Relaxed structures: Ag3PSe4

In Ag3PSe4, one Ag atom in 12 (site 2 of 2) was replaced by Ga or Nb. All runs used one cell of 32 atoms, in which the atoms and the lattice relaxed.

Ag3PSe4 (Pmn21), relaxed in r2SCANh:
{"group": "Pmn2_1", "cell": {"a": 7.978, "b": 7.326, "c": 6.699}, "sites": [["Ag", "2a", 0, 0.1609, 0.0479], ["Ag", "4b", 0.2083, 0.2812, 0.4321], ["P", "2a", 0, 0.7997, 0.4616], ["Se", "2a", 0, 0.0664, 0.618], ["Se", "2a", 0, 0.8099, 0.1311], ["Se", "4b", 0.2239, 0.6398, 0.5573]]}

Nb substituting for Ag (site 2 of 2) in Ag3PSe4 (Pmn21), 1 in 12, relaxed in PBEsol:
32
Lattice="-0.1471 7.1972 6.7754 -0.0021 -7.2366 6.8192 7.787 -0.0979 6.7041" pbc="T T T"
Ag 1.627 -2.181 3.584
Ag -0.065 6.016 5.744
Se 0.084 -5.842 5.823
Se 3.81 0.747 5.824
Se 2.098 -2.396 6.125
Se 1.99 4.578 6.398
Ag 0.155 -0.809 6.754
P 3.883 -1.209 6.96
Ag 2.175 -4.803 7.066
Ag 1.806 1.732 7.151
Se 7.615 -0.741 9.23
Se 3.778 5.888 9.322
Se 0.208 -1.414 9.449
Se 5.69 2.213 9.524
Se 1.682 2.437 9.619
Se 1.797 -4.939 9.677
Se 6.111 -4.339 9.8
Ag 4.253 -6.079 10.037
Se 3.863 -1.744 9.983
Ag 3.552 0.834 10.321
P 7.537 1.214 10.281
Ag 5.877 4.724 10.41
Nb 1.833 -2.637 10.673
Ag 6.376 -1.986 11.047
Se 7.367 1.442 12.516
Se 3.79 0.634 12.96
Se 5.469 4.7 12.967
Se 5.764 -2.516 13.43
Ag 5.729 -5.18 13.754
P 3.884 -1.395 13.905
Ag 5.144 2.389 14.202
P 7.541 1.283 17.013
